Crystal record: FeNiAs (P-62m)

The starting structure is a calculated one from the Open Quantum Materials Database.

How was it computed?
VASP relaxed the cell in PBEsol, with PBE PAW potentials (Fe, Ni, As), a 450 eV cutoff, Gaussian smearing of 0.1 eV. A copy was also relaxed with the machine-learned potential MACE-MPA-0.

Computing times, on virtual CPUs of a shared Intel Xeon server
Method | k-points | One run
PBEsol (VASP) | 6×6×9 | not given
TPSS (VASP) | 6×6×9 | not given
MACE-MPA-0 | n/a | under 1 s on 1 CPU
PBEsol+DMFT (w2dynamics) | 14×10×10 | 13 min on 8 CPUs
One run is the wall time to compute the 9-atom cell from scratch, at fixed geometry with those k-points, plus any analysis of its bands, orbitals and charges, which differs between methods. DMFT's k-points and times are for primitive cells, which can have fewer atoms, and one run covers its bands and all the iterations of its loop.

The anisotropy is the energy with the spins across an axis, as a mean over such directions, less that with them along it. Here that axis is the crystal's main axis of symmetry. It is the spin-orbit part alone, with no dipolar or shape energy, for a perfectly ordered crystal at 0 K, from the magnetic force theorem on a finer k-mesh than the one listed (in the first method, 13×13×19). In tests on 17 metals, PBEsol gave the measured sign for 16, but came within a factor of two for only 10. Bulk FeNiAs was computed with parallel spins. At its relaxed geometry under PBEsol, the lower of two antiparallel starts ends about 25 meV per magnetic atom lower, so the moment, gap and stability given are not the ground state's.

What does the calculation predict?
Formation energy (eV/atom): PBEsol gives −0.193, MACE-MPA-0 gives −0.133
Spin moment per atom (μB): PBEsol gives 0.45
Volume per atom (Å³): PBEsol gives 11.92, MACE-MPA-0 gives 12.89
Magnetocrystalline anisotropy (positive for an easy axis), in meV/atom: PBEsol gives −0.048

It has no band gap in PBEsol, and the states at the Fermi level are mainly Fe d and Ni d. BEEF-vdW in the program VASP disagrees on the spin moment per atom, giving 0.75 μB. TPSS in the program VASP disagrees on the spin moment per atom, giving 0.68 μB. The hybrid HSE06 in the program VASP has no result, as it failed a test of convergence. Dynamical mean-field theory (PBEsol+DMFT in w2dynamics; U = 6.6 eV and J = 0.82 eV on Fe d; U = 8.5 eV and J = 0.93 eV on Ni d; a static U of 2 eV on As p) describes the paramagnet at 600 K. Such results depend on U and J, and some true Mott insulators stay metals. The paramagnet is a metal whose quasiparticles are damped, so its mass enhancement is rough. It has a mass enhancement of 3.1 and unscreened d moments of up to 1.4 μB.

What is known of its stability?
At 0 K, MACE-MPA-0 finds it unstable, with imaginary vibration in a supercell of 72 atoms (down to 47i cm⁻¹).

Where are the atoms?
Hexagonal, P-62m (No. 189), with a = 5.955 Å, c = 3.492 Å
Fe 3f (0, 0.5954, 0)
Ni 3g (0, 0.2551, 1/2)
As 1a (0, 0, 0), 2d (1/3, 2/3, 1/2)